Relaxed structures: Ba3CaRu2O9

In Ba3CaRu2O9, one Ba atom in 6 (site 1 of 2) was replaced by Ce, Eu or Hf. All runs used one cell of 30 atoms, in which the atoms and the lattice relaxed.

Hf substituting for Ba (site 1 of 2) in Ba3CaRu2O9 (P-3m1), 1 in 6, relaxed in r2SCAN:
30
Lattice="5.7096 -0.033 -0.049 -2.8834 4.9942 0 -0.1204 -0.0695 14.2497" pbc="T T T"
O 4.069 2.798 -0.05
Hf 3.009 4.635 -0.05
O 0.681 4.942 0.133
Ru 2.754 1.559 0.961
O 2.356 3.421 1.628
O 1.3 0.397 1.724
Ba -0.141 3.256 2.398
O 3.861 1.19 2.454
Ca 2.684 4.908 3.41
Ba 2.758 1.574 4.844
O -1.44 4.003 4.793
O 1.239 3.998 4.825
O -0.049 1.684 4.872
Ru -0.099 3.257 5.97
O 2.776 -0.043 7.066
O 4.204 2.426 7.075
O 1.346 2.46 7.133
Ba 2.769 4.911 7.075
Ru 2.808 1.606 8.229
O 4.146 0.777 9.327
O 1.498 0.818 9.375
O 2.833 3.14 9.407
Ba -0.046 3.285 9.356
Ca -0.013 0.022 10.79
O -0.264 2.137 11.746
Ba 2.831 1.642 11.801
O 1.702 3.959 12.476
O -1.444 4.556 12.572
Ru -0.031 3.281 13.238
O 0.959 1.774 14.066

Hf substituting for Ba (site 1 of 2) in Ba3CaRu2O9 (P-3m1), 1 in 6, relaxed in PBEsol:
30
Lattice="5.6627 -0.0369 -0.0477 -2.8633 4.9595 0 -0.1168 -0.0675 14.1528" pbc="T T T"
O 4.029 2.782 -0.048
Hf 2.964 4.626 -0.048
O 3.559 -0.021 0.115
Ru 2.731 1.558 0.955
O 2.331 3.398 1.62
O 1.313 0.394 1.723
O 3.847 1.184 2.448
Ba -0.144 3.234 2.383
Ca 2.666 4.873 3.393
Ba 2.745 1.559 4.813
O -0.037 1.664 4.842
O -1.426 3.97 4.754
O 1.239 3.968 4.791
Ru -0.093 3.232 5.936
O 2.748 -0.043 7.014
O 4.172 2.4 7.028
Ba 2.747 4.868 7.028
O 1.337 2.448 7.09
Ru 2.784 1.586 8.169
O 1.481 0.801 9.313
O 4.114 0.755 9.262
O 2.811 3.11 9.35
Ba -0.049 3.252 9.291
Ca -0.017 0.018 10.711
Ba 2.807 1.632 11.721
O -0.276 2.11 11.656
O 1.676 3.91 12.381
O -1.435 4.53 12.484
Ru -0.042 3.263 13.149
O 0.912 1.757 13.989
